Relaxed structures: CaH2O2

Biaxial strain was applied to a sheet of CaH2O2 in its plane. Positive strain is tensile. Only the atoms relaxed in the strained cells.

A sheet of CaH2O2, relaxed in PW91 (Quantum ESPRESSO):
5
Lattice="3.6259 0 0 -1.813 3.1402 0 0 0 17.2431" pbc="T T F"
H 0 2.093 6.515
O 0 2.093 7.491
Ca 0 0 8.622
O 1.813 1.047 9.752
H 1.813 1.047 10.728

A sheet of CaH2O2, relaxed in PBEsol (CP2K):
5
Lattice="3.6032 0 0 -1.8016 3.1205 0 0 0 17.2431" pbc="T T F"
H 0 2.08 6.516
O 0 2.08 7.492
Ca 0 0 8.622
O 1.802 1.04 9.751
H 1.802 1.04 10.727

A sheet of CaH2O2, -3% biaxial strain in its plane, relaxed in PBE (VASP):
5
Lattice="3.5211 0 0 -1.7605 3.0494 0 0 0 17.2431" pbc="T T F"
H 0 2.033 6.474
O 0 2.033 7.442
Ca 0 0 8.622
O 1.761 1.016 9.801
H 1.761 1.016 10.769

A sheet of CaH2O2, -3% biaxial strain in its plane, relaxed in r2SCAN (VASP):
5
Lattice="3.4883 0 0 -1.7441 3.021 0 0 0 17.2431" pbc="T T F"
H 0 2.014 6.479
O 0 2.014 7.44
Ca 0 0 8.622
O 1.744 1.007 9.803
H 1.744 1.007 10.764

A sheet of CaH2O2, -3% biaxial strain in its plane, relaxed in PBEsol (CP2K):
5
Lattice="3.4948 0 0 -1.7474 3.0266 0 0 0 17.2431" pbc="T T F"
H 0 2.018 6.476
O 0 2.018 7.451
Ca 0 0 8.622
O 1.747 1.009 9.793
H 1.747 1.009 10.767

A sheet of CaH2O2, -1.5% biaxial strain in its plane, relaxed in PBE (VASP):
5
Lattice="3.5755 0 0 -1.7878 3.0965 0 0 0 17.2431" pbc="T T F"
H 0 2.064 6.494
O 0 2.064 7.462
Ca 0 0 8.622
O 1.788 1.032 9.781
H 1.788 1.032 10.75

A sheet of CaH2O2, -1.5% biaxial strain in its plane, relaxed in r2SCAN (VASP):
5
Lattice="3.5422 0 0 -1.7711 3.0677 0 0 0 17.2431" pbc="T T F"
H 0 2.045 6.5
O 0 2.045 7.462
Ca 0 0 8.622
O 1.771 1.023 9.782
H 1.771 1.023 10.743

A sheet of CaH2O2, -1.5% biaxial strain in its plane, relaxed in PBEsol (CP2K):
5
Lattice="3.5489 0 0 -1.7744 3.0734 0 0 0 17.2431" pbc="T T F"
H 0 2.049 6.499
O 0 2.049 7.474
Ca 0 0 8.622
O 1.774 1.024 9.769
H 1.774 1.024 10.745

A sheet of CaH2O2, +1.5% biaxial strain in its plane, relaxed in PBE (VASP):
5
Lattice="3.6844 0 0 -1.8422 3.1908 0 0 0 17.2431" pbc="T T F"
H 0 2.127 6.532
O 0 2.127 7.501
Ca 0 0 8.622
O 1.842 1.064 9.742
H 1.842 1.064 10.711

A sheet of CaH2O2, +1.5% biaxial strain in its plane, relaxed in r2SCAN (VASP):
5
Lattice="3.6501 0 0 -1.8251 3.1611 0 0 0 17.2431" pbc="T T F"
H 0 2.107 6.539
O 0 2.107 7.501
Ca 0 0 8.622
O 1.825 1.054 9.742
H 1.825 1.054 10.704

A sheet of CaH2O2, +1.5% biaxial strain in its plane, relaxed in PBEsol (CP2K):
5
Lattice="3.657 0 0 -1.8285 3.167 0 0 0 17.2431" pbc="T T F"
H 0 2.111 6.535
O 0 2.111 7.511
Ca 0 0 8.622
O 1.828 1.056 9.732
H 1.828 1.056 10.709

A sheet of CaH2O2, +3% biaxial strain in its plane, relaxed in PBE (VASP):
5
Lattice="3.7389 0 0 -1.8694 3.238 0 0 0 17.2431" pbc="T T F"
H 0 2.159 6.55
O 0 2.159 7.52
Ca 0 0 8.622
O 1.869 1.079 9.723
H 1.869 1.079 10.693

A sheet of CaH2O2, +3% biaxial strain in its plane, relaxed in PW91 (Quantum ESPRESSO):
5
Lattice="3.7344 0 0 -1.8672 3.2341 0 0 0 17.2431" pbc="T T F"
H 0 2.156 6.552
O 0 2.156 7.529
Ca 0 0 8.622
O 1.867 1.078 9.714
H 1.867 1.078 10.691

A sheet of CaH2O2, +3% biaxial strain in its plane, relaxed in r2SCAN (VASP):
5
Lattice="3.7041 0 0 -1.852 3.2078 0 0 0 17.2431" pbc="T T F"
H 0 2.139 6.557
O 0 2.139 7.52
Ca 0 0 8.622
O 1.852 1.069 9.723
H 1.852 1.069 10.686

A sheet of CaH2O2, +3% biaxial strain in its plane, relaxed in PBEsol (CP2K):
5
Lattice="3.711 0 0 -1.8555 3.2138 0 0 0 17.2431" pbc="T T F"
H 0 2.143 6.556
O 0 2.143 7.533
Ca 0 0 8.622
O 1.855 1.071 9.71
H 1.855 1.071 10.687
